Crystal record: PtNi6CuAl8 (Pmmm)

The starting structure is that of PtNi3Al4 (P4/mmm), with half of the Pt replaced by Cu in one ordered arrangement.

How was it computed?
Structure relaxed by LDA in the program VASP. Relaxed separately: the machine-learned potential PET-OMat-S.

Computing times, on virtual CPUs of a shared server
Method | k-points | One run
LDA (VASP) | 11×6×3 | 3.4 min on 4 CPUs
r2SCAN (VASP) | 11×6×3 | 6.2 min on 12 CPUs
PET-OMat-S | n/a | under 1 s on 1 CPU
One run is the wall time to compute the 16-atom cell from scratch, at fixed geometry with those k-points, plus any analysis of its bands, orbitals and charges, which differs between methods.

The density of states is a broadened average over interpolated bands, and can be 20% or more from the value at the Fermi level itself. The properties listed below are for a state with no moment on Ni. The k-mesh alone can make changes of about 3% in the density of states, so its trend here is hardly resolved.

Where are the atoms?
The crystal is orthorhombic (Pmmm). Its primitive cell in POSCAR format:
PtNi6CuAl8
1.0
0 0 -2.8642
0 5.7235 0
11.6239 0 0
Al Ni Cu Pt
8 6 1 1
Direct
0 0.2559 0.8615
0 0.2559 0.1385
0 0.249 0.3792
0 0.249 0.6208
0 0.7441 0.8615
0 0.7441 0.1385
0 0.751 0.3792
0 0.751 0.6208
0.5 0.5 0.2592
0.5 0.5 0.5
0.5 0.5 0.7408
0.5 0 0.2568
0.5 0 0.5
0.5 0 0.7432
0.5 0.5 0
0.5 0 0

What is known of its stability?
At 0 K, PET-OMat-S finds no imaginary vibration in a supercell of 32 atoms.

What does the calculation predict?
Property | Method and value
Formation energy (eV/atom) | LDA gives −0.689, PET-OMat-S gives −0.641
Volume per atom (Å³) | LDA gives 11.91, PET-OMat-S gives 12.52
Bulk modulus (GPa) | PET-OMat-S gives 155
Density of states within 0.4 eV of E_F (states/eV per atom) | LDA gives 0.34

It has no band gap in LDA, and the states at the Fermi level are mainly Ni d. The force field EAM has no result, as it relaxes the parent to another structure.